Relaxed structures: VPt3

A uniaxial stress strained VPt3 along [111]. Positive strain is tensile. The atoms and the rest of the lattice relaxed, so that the only stress is the imposed one.

VPt3 (Pm-3m), spin-polarized, relaxed in LAK (VASP):
{"group": "Pm-3m", "cell": {"a": 3.951}, "sites": [["Pt", "3c", 0, 0.5, 0.5], ["V", "1a", 0, 0, 0]]}

VPt3 (Pm-3m), -2% uniaxial strain along [111], spin-polarized, relaxed in r2SCAN (our DFT code):
{"group": "R-3m", "cell": {"a": 5.543, "c": 6.617}, "sites": [["Pt", "9e", 0, 0.5, 0], ["V", "3a", 0, 0, 0]]}

VPt3 (Pm-3m), -2% uniaxial strain along [111], spin-polarized, relaxed in PBEsol (our DFT code):
{"group": "R-3m", "cell": {"a": 5.503, "c": 6.568}, "sites": [["Pt", "9e", 0, 0.5, 0], ["V", "3a", 0, 0, 0]]}

VPt3 (Pm-3m), -2% uniaxial strain along [111], spin-polarized, relaxed in LAK (VASP):
{"group": "R-3m", "cell": {"a": 5.618, "c": 6.706}, "sites": [["Pt", "9e", 0, 0.5, 0], ["V", "3a", 0, 0, 0]]}

VPt3 (Pm-3m), -2% uniaxial strain along [111], spin-polarized, relaxed in HSE06 (our DFT code):
{"group": "R-3m", "cell": {"a": 5.55, "c": 6.625}, "sites": [["Pt", "9e", 0, 0.5, 0], ["V", "3a", 0, 0, 0]]}

VPt3 (Pm-3m), -1% uniaxial strain along [111], spin-polarized, relaxed in r2SCAN (our DFT code):
{"group": "R-3m", "cell": {"a": 5.528, "c": 6.684}, "sites": [["Pt", "9e", 0, 0.5, 0], ["V", "3a", 0, 0, 0]]}

VPt3 (Pm-3m), -1% uniaxial strain along [111], spin-polarized, relaxed in PBEsol (our DFT code):
{"group": "R-3m", "cell": {"a": 5.487, "c": 6.635}, "sites": [["Pt", "9e", 0, 0.5, 0], ["V", "3a", 0, 0, 0]]}

VPt3 (Pm-3m), -1% uniaxial strain along [111], spin-polarized, relaxed in LAK (VASP):
{"group": "R-3m", "cell": {"a": 5.602, "c": 6.775}, "sites": [["Pt", "9e", 0, 0.5, 0], ["V", "3a", 0, 0, 0]]}

VPt3 (Pm-3m), -1% uniaxial strain along [111], spin-polarized, relaxed in HSE06 (our DFT code):
{"group": "R-3m", "cell": {"a": 5.535, "c": 6.692}, "sites": [["Pt", "9e", 0, 0.5, 0], ["V", "3a", 0, 0, 0]]}

VPt3 (Pm-3m), +1% uniaxial strain along [111], spin-polarized, relaxed in r2SCAN (our DFT code):
{"group": "R-3m", "cell": {"a": 5.499, "c": 6.819}, "sites": [["Pt", "9e", 0, 0.5, 0], ["V", "3a", 0, 0, 0]]}

VPt3 (Pm-3m), +1% uniaxial strain along [111], spin-polarized, relaxed in PBEsol (our DFT code):
{"group": "R-3m", "cell": {"a": 5.458, "c": 6.769}, "sites": [["Pt", "9e", 0, 0.5, 0], ["V", "3a", 0, 0, 0]]}

VPt3 (Pm-3m), +1% uniaxial strain along [111], spin-polarized, relaxed in LAK (VASP):
{"group": "R-3m", "cell": {"a": 5.574, "c": 6.912}, "sites": [["Pt", "9e", 0, 0.5, 0], ["V", "3a", 0, 0, 0]]}

VPt3 (Pm-3m), +1% uniaxial strain along [111], spin-polarized, relaxed in HSE06 (our DFT code):
{"group": "R-3m", "cell": {"a": 5.505, "c": 6.827}, "sites": [["Pt", "9e", 0, 0.5, 0], ["V", "3a", 0, 0, 0]]}

VPt3 (Pm-3m), +2% uniaxial strain along [111], spin-polarized, relaxed in r2SCAN (our DFT code):
{"group": "R-3m", "cell": {"a": 5.486, "c": 6.887}, "sites": [["Pt", "9e", 0, 0.5, 0], ["V", "3a", 0, 0, 0]]}

VPt3 (Pm-3m), +2% uniaxial strain along [111], spin-polarized, relaxed in PBEsol (our DFT code):
{"group": "R-3m", "cell": {"a": 5.445, "c": 6.836}, "sites": [["Pt", "9e", 0, 0.5, 0], ["V", "3a", 0, 0, 0]]}

VPt3 (Pm-3m), +2% uniaxial strain along [111], spin-polarized, relaxed in vdW-DF-cx (VASP):
{"group": "R-3m", "cell": {"a": 5.459, "c": 6.853}, "sites": [["Pt", "9e", 0, 0.5, 0], ["V", "3a", 0, 0, 0]]}

VPt3 (Pm-3m), +2% uniaxial strain along [111], spin-polarized, relaxed in LAK (VASP):
{"group": "R-3m", "cell": {"a": 5.561, "c": 6.98}, "sites": [["Pt", "9e", 0, 0.5, 0], ["V", "3a", 0, 0, 0]]}

VPt3 (Pm-3m), +2% uniaxial strain along [111], spin-polarized, relaxed in HSE06 (our DFT code):
{"group": "R-3m", "cell": {"a": 5.492, "c": 6.895}, "sites": [["Pt", "9e", 0, 0.5, 0], ["V", "3a", 0, 0, 0]]}

VPt3 (Pm-3m), +2% uniaxial strain along [111], other dimensions held, spin-polarized, relaxed in r2SCAN (our DFT code):
{"group": "R-3m", "cell": {"a": 5.513, "c": 6.887}, "sites": [["Pt", "9e", 0, 0.5, 0], ["V", "3a", 0, 0, 0]]}

VPt3 (Pm-3m), +2% uniaxial strain along [111], other dimensions held, spin-polarized, relaxed in PBEsol (our DFT code):
{"group": "R-3m", "cell": {"a": 5.472, "c": 6.836}, "sites": [["Pt", "9e", 0, 0.5, 0], ["V", "3a", 0, 0, 0]]}

VPt3 (Pm-3m), +2% uniaxial strain along [111], other dimensions held, spin-polarized, relaxed in LAK (VASP):
{"group": "R-3m", "cell": {"a": 5.588, "c": 6.98}, "sites": [["Pt", "9e", 0, 0.5, 0], ["V", "3a", 0, 0, 0]]}

VPt3 (Pm-3m), +2% uniaxial strain along [111], other dimensions held, spin-polarized, relaxed in HSE06 (our DFT code):
{"group": "R-3m", "cell": {"a": 5.519, "c": 6.895}, "sites": [["Pt", "9e", 0, 0.5, 0], ["V", "3a", 0, 0, 0]]}
